Tetragonal Ba5OSe4 from first principles

This crystal was modelled from Pb5OS4 (I4/mmm; itself made from PbS by substitution) by replacing Pb by Ca, then replacing S by Se, then replacing Ca by Ba.

Method
The geometry is from PBEsol (VASP, 520 eV cutoff) under symmetry constraints. Values from the machine-learned potential SevenNet-l3i5 follow a separate relaxation.

Computing times, on virtual CPUs of a shared server
Method | k-points | One run
PBEsol (VASP) | 6×6×6 | 3.7 min on 2 CPUs
SevenNet-l3i5 | n/a | under 1 s on 1 CPU
One run is the wall time to compute the 10-atom cell from scratch, at fixed geometry with those k-points, plus any analysis of its bands, orbitals and charges, which differs between methods.

A machine-learned potential finds that this structure, once disturbed, distorts and gains at least 49 meV per atom.

Properties
Property | PBEsol | SevenNet-l3i5
Band gap (eV) | 1.33 | n/a
Formation energy (eV/atom) | −2.021 | −2.057
Volume per atom (Å³) | 33.11 | 34.56
Bulk modulus (GPa) | n/a | 36
Harmonic-mean electron mass (m_e) | 0.461 | n/a
Harmonic-mean hole mass (m_e) | 0.47 | n/a

In PBEsol the gap is nearly direct; the valence edge is mainly Se p; the conduction edge is mainly Ba d. mBJ in the program VASP has no result, as it failed a test of convergence.

Stability
At 0 K, SevenNet-l3i5 finds it unstable, with imaginary vibration at the zone centre (down to 144i cm⁻¹).

Structure
The crystal is tetragonal (I4/mmm). Its primitive cell in POSCAR format:
Ba5OSe4
1.0
0 -4.5731 0
-4.5731 0 0
2.2865 -2.2865 -15.8341
O Se Ba
1 4 5
Direct
0.5 0.5 0
0.9028 0.0972 0.1944
0.3042 0.6958 0.3917
0.6958 0.3042 0.6083
0.0972 0.9028 0.8056
0.5877 0.4123 0.8246
0 0 0
0.4123 0.5877 0.1754
0.8006 0.1994 0.3988
0.1994 0.8006 0.6012